Crystal record: LaAg5Te4 (C2/m)

LaAg5Te4 was built from LaAg5S4 (C2/m) by replacing S by Te.

Structure relaxed by r2SCAN in the program VASP. Also run on that structure: the hybrid HSE06 (VASP). Relaxed separately: PBEsol (VASP).

Computing times, on virtual CPUs of a shared Intel Xeon server
Method | k-points | One run
r2SCAN (VASP) | 4×4×6 | 6 min on 4 CPUs
PBEsol (VASP) | 4×4×6 | 3.7 min on 2 CPUs
mBJ (VASP) | 4×4×6 | 36 min on 2 CPUs
r2SCAN-L (VASP) | 4×4×6 | 2.6 min on 16 CPUs
PBE0-1/3 (VASP) | 2×2×4 | 6.7 min on 16 CPUs
HSE06 (VASP) | 2×2×4 | 6.9 min on 16 CPUs
One run is the wall time to compute the 10-atom cell from scratch, at fixed geometry with those k-points, plus any analysis of its bands, orbitals and charges, which differs between methods. Semilocal runs correct the energies, forces and stresses of HSE06 (VASP) for a coarse k-mesh, and a single run's time leaves them out.

A machine-learned potential finds that this structure, once disturbed, distorts and gains at least 10 meV per atom. Spin-orbit coupling is left out of the properties listed below, though the crystal holds Te. The HSE06 k-mesh is coarse, which can put its gap about 0.1 eV off.

The crystal is monoclinic (C2/m). Its primitive cell in extended XYZ format, in Å:
10
Lattice="4.5954 -7.3751 0.0439 4.5954 7.3751 0.0439 -2.0349 0 4.2019" pbc="T T T"
Te 3.578 -3.345 2.145
Te 3.578 3.345 2.145
Te 0.534 0 3.273
Te 6.622 0 1.017
Ag 0 0 0
Ag 6.002 -2.727 0.758
Ag 1.154 2.727 3.531
Ag 1.154 -2.727 3.531
Ag 6.002 2.727 0.758
La 3.578 0 2.145

At 0 K, the machine-learned potential PET-OMAD-S finds a vibration that is very soft or unstable.

Property | Method and value
Band gap (eV) | r2SCAN gives 0.34, HSE06 gives 0.75, PBEsol gives 0.00
Formation energy (eV/atom) | r2SCAN gives −0.497, PBEsol gives −0.358
Volume per atom (Å³) | r2SCAN gives 28.61, PBEsol gives 26.97
Harmonic-mean electron mass (m_e) | r2SCAN gives 0.053
Harmonic-mean hole mass (m_e) | r2SCAN gives 0.14

In r2SCAN the valence edge is mainly Te p and Ag d; the conduction edge is mainly Ag s and Te s. PBE0-1/3 typically makes a semiconductor's gap 1.1 eV too wide. The hybrid PBE0-1/3 in the program VASP disagrees on the band gap, giving 1.91 eV.